Relaxed structures: SrNiCuSi

In SrNiCuSi, every Cu atom was replaced by Zn, Pd or Ag. Each began in the structure of SrNiCuSi, and the atoms and the lattice relaxed within its symmetry.

SrNiCuSi (R3m), relaxed in PBEsol (VASP):
{"group": "R3m", "cell": {"a": 4.039, "c": 15.775}, "sites": [["Cu", "3a", 0, 0, 0.8102], ["Ni", "3a", 0, 0, 0.1892], ["Si", "3a", 0, 0, 0.5097], ["Sr", "3a", 0, 0, 0.0004]]}

SrNiZnSi (R3m), relaxed in PBEsol (VASP):
{"group": "R3m", "cell": {"a": 4.072, "c": 16.261}, "sites": [["Ni", "3a", 0, 0, 0.8161], ["Si", "3a", 0, 0, 0.4757], ["Sr", "3a", 0, 0, 0.0027], ["Zn", "3a", 0, 0, 0.196]]}

SrNiPdSi (R3m), relaxed in PBEsol (VASP):
{"group": "R3m", "cell": {"a": 4.115, "c": 15.879}, "sites": [["Ni", "3a", 0, 0, 0.1949], ["Pd", "3a", 0, 0, 0.8057], ["Si", "3a", 0, 0, 0.5076], ["Sr", "3a", 0, 0, 0.0013]]}

SrNiAgSi (R3m), relaxed in PBEsol (VASP):
{"group": "R3m", "cell": {"a": 4.162, "c": 16.148}, "sites": [["Ag", "3a", 0, 0, 0.2004], ["Ni", "3a", 0, 0, 0.8079], ["Si", "3a", 0, 0, 0.4789], ["Sr", "3a", 0, 0, 0.0033]]}

SrNiAgSi (R3m), held on the lattice of SrNiCuSi, relaxed in r2SCAN (VASP):
{"group": "R3m", "cell": {"a": 4.059, "c": 15.916}, "sites": [["Ag", "3a", 0, 0, 0.2042], ["Ni", "3a", 0, 0, 0.8057], ["Si", "3a", 0, 0, 0.477], ["Sr", "3a", 0, 0, 0.0036]]}

SrNiAgSi (R3m), held on the lattice of SrNiCuSi, relaxed in PBEsol (VASP):
{"group": "R3m", "cell": {"a": 4.039, "c": 15.775}, "sites": [["Ag", "3a", 0, 0, 0.2049], ["Ni", "3a", 0, 0, 0.8053], ["Si", "3a", 0, 0, 0.4768], ["Sr", "3a", 0, 0, 0.0035]]}
